Relaxed structures: ScGe3

One point defect at a time was put into ScGe3: Ge vacancy (site 3 of 3); B interstitial; N interstitial. The perfect cell has 32 atoms. Its lattice was held, and the atoms relaxed.

A neutral Ge vacancy (site 3 of 3) in ScGe3 (Cmcm), 32-atom cell, relaxed in r2SCAN:
31
Lattice="-7.7538 0 0 3.8769 0 -7.6578 1.9385 -9.9596 3.8289" pbc="T T T"
Ge -1.985 -0.897 -6.702
Ge 1.985 -0.897 -6.7
Ge -2.003 -6.172 -4.83
Ge 2.005 -6.167 -4.824
Ge -1.95 -3.689 -4.787
Ge 1.937 -3.685 -4.768
Sc -0.001 -1.597 -4.786
Sc -3.876 -1.577 -4.738
Ge -0.016 -3.755 -2.954
Sc -1.938 -8.32 -2.872
Sc 1.938 -8.331 -2.872
Ge 0.001 -6.24 -2.858
Ge 3.876 -6.24 -2.885
Ge -5.815 -0.819 -2.872
Ge -1.938 -0.818 -2.872
Ge -3.861 -3.755 -2.789
Ge 3.886 -9.156 -0.983
Ge -0.008 -9.141 -0.96
Ge -5.814 -3.685 -0.975
Ge -1.927 -3.689 -0.956
Sc -3.876 -1.597 -0.957
Sc -0.001 -1.577 -1.006
Ge -1.874 -6.172 -0.913
Ge 1.872 -6.167 -0.919
Sc 1.977 -8.394 0.942
Sc -1.977 -8.394 0.972
Ge 0 -6.444 0.957
Ge -3.877 -6.238 0.957
Ge -3.877 -3.734 0.957
Ge -3.886 -9.156 2.897
Ge 0.008 -9.141 2.875

A neutral Ge vacancy (site 3 of 3) in ScGe3 (Cmcm), 32-atom cell, relaxed in PBEsol:
31
Lattice="-7.714 0 0 3.857 0 -7.6355 1.9285 -9.7577 3.8177" pbc="T T T"
Ge -1.965 -0.917 -6.68
Ge 1.965 -0.917 -6.682
Ge -1.963 -6.096 -4.801
Ge 1.965 -6.087 -4.795
Ge -1.977 -3.596 -4.803
Ge 1.969 -3.588 -4.792
Sc -0.002 -1.527 -4.766
Sc -3.856 -1.496 -4.733
Sc -1.929 -8.208 -2.863
Sc 1.929 -8.223 -2.863
Ge 0.001 -6.136 -2.859
Ge 3.856 -6.136 -2.868
Ge -0.012 -3.638 -2.945
Ge -5.786 -0.854 -2.863
Ge -1.929 -0.854 -2.863
Ge -3.845 -3.638 -2.782
Ge 3.863 -8.93 -0.972
Sc -3.855 -1.527 -0.961
Sc -0.001 -1.496 -0.993
Ge -0.006 -8.91 -0.947
Ge -1.894 -6.096 -0.926
Ge 1.892 -6.087 -0.932
Ge -1.88 -3.596 -0.924
Ge 1.888 -3.588 -0.934
Sc 1.959 -8.251 0.94
Sc -1.959 -8.251 0.969
Ge 0 -6.24 0.954
Ge -3.857 -6.14 0.954
Ge -3.857 -3.624 0.954
Ge -3.863 -8.93 2.881
Ge 0.006 -8.91 2.856

A neutral B interstitial in ScGe3 (Cmcm), 32-atom cell, relaxed in r2SCAN:
33
Lattice="-7.7538 0 0 3.8769 0 -7.6578 1.9385 -9.9596 3.8289" pbc="T T T"
Ge -1.883 -0.789 -6.707
Ge 2.001 -0.832 -6.735
Ge -1.882 -6.218 -4.78
Ge 1.995 -6.214 -4.791
Ge -1.881 -3.705 -4.788
Ge 1.997 -3.704 -4.786
Sc -3.818 -1.599 -4.788
Sc 0.056 -1.599 -4.784
Ge -3.83 -6.166 -2.958
Sc -1.899 -8.304 -2.862
Sc 2.007 -8.306 -2.864
Ge 0.053 -6.215 -2.946
Ge -3.81 -3.686 -2.854
Ge 0.056 -3.707 -2.872
Ge -1.878 -0.79 -2.865
Ge -5.759 -0.832 -2.838
Ge 3.929 -9.252 -0.957
Ge 0.054 -9.105 -0.957
B -3.776 -7.151 -0.959
Ge -1.705 -6.162 -0.952
Ge 1.852 -6.168 -0.961
Ge -5.747 -3.678 -0.952
Ge -1.89 -3.675 -0.964
Sc -3.819 -1.576 -0.956
Sc 0.058 -1.597 -0.958
Sc -1.899 -8.306 0.948
Ge -3.822 -3.687 0.94
Sc 2.008 -8.304 0.95
Ge -3.826 -6.166 1.042
Ge 0.053 -6.216 1.033
Ge 0.066 -3.707 0.957
Ge -3.823 -9.095 2.871
Ge 0.056 -9.095 2.872

A neutral N interstitial in ScGe3 (Cmcm), 32-atom cell, relaxed in r2SCAN:
33
Lattice="-7.7538 0 0 3.8769 0 -7.6578 1.9385 -9.9596 3.8289" pbc="T T T"
Ge -1.888 -0.873 -6.674
Ge 1.886 -0.862 -6.676
Ge -1.936 -6.153 -4.72
Ge 1.936 -6.153 -4.736
Ge -1.961 -3.671 -4.726
Ge 1.961 -3.671 -4.731
Sc 0 -1.662 -4.728
Sc -3.877 -1.464 -4.728
Sc 1.942 -8.283 -2.858
Sc -1.943 -8.361 -2.849
Ge -3.854 -6.221 -2.802
Ge -0.023 -6.235 -2.803
Ge -3.884 -3.713 -2.821
Ge 0.01 -3.737 -2.796
Ge -5.866 -0.873 -2.782
Ge -1.886 -0.862 -2.78
N -1.938 -9.11 -0.899
Ge 0.133 -9.141 -0.902
Ge 3.744 -9.141 -0.897
Ge 1.938 -6.187 -0.899
Ge -1.938 -6.07 -0.899
Ge -5.815 -3.683 -0.899
Ge -1.938 -3.611 -0.899
Sc -3.879 -1.57 -0.911
Sc 0.002 -1.57 -0.887
Ge -3.854 -6.235 1.005
Ge -0.023 -6.221 1.004
Ge -3.887 -3.737 0.998
Ge 0.007 -3.713 1.023
Sc -1.934 -8.361 1.05
Sc 1.935 -8.283 1.059
Ge -3.877 -9.161 2.93
Ge 0 -9.152 2.93

A neutral N interstitial in ScGe3 (Cmcm), 32-atom cell, relaxed in PBEsol:
33
Lattice="-7.714 0 0 3.857 0 -7.6355 1.9285 -9.7577 3.8177" pbc="T T T"
Ge -1.885 -0.892 -6.651
Ge 1.884 -0.879 -6.65
Ge -1.925 -6.058 -4.71
Ge 1.925 -6.058 -4.718
Ge -1.944 -3.573 -4.71
Ge 1.944 -3.573 -4.719
Sc 0 -1.573 -4.714
Sc -3.857 -1.435 -4.714
Sc 1.931 -8.158 -2.856
Sc -1.932 -8.231 -2.847
Ge -3.836 -6.121 -2.799
Ge -0.021 -6.131 -2.797
Ge -3.862 -3.611 -2.809
Ge 0.007 -3.625 -2.791
Ge -5.829 -0.892 -2.778
Ge -1.884 -0.879 -2.778
N -1.929 -8.937 -0.897
Ge 0.135 -8.892 -0.9
Ge 3.722 -8.892 -0.893
Ge 1.929 -6.092 -0.897
Ge -1.929 -5.982 -0.897
Ge -5.786 -3.581 -0.897
Ge -1.929 -3.516 -0.897
Sc -3.859 -1.503 -0.912
Sc 0.002 -1.503 -0.882
Ge -3.836 -6.131 1.003
Ge -0.021 -6.121 1.006
Ge -3.864 -3.625 0.998
Ge 0.004 -3.611 1.016
Sc -1.925 -8.231 1.054
Sc 1.926 -8.158 1.063
Ge -3.857 -8.942 2.921
Ge 0 -8.933 2.921
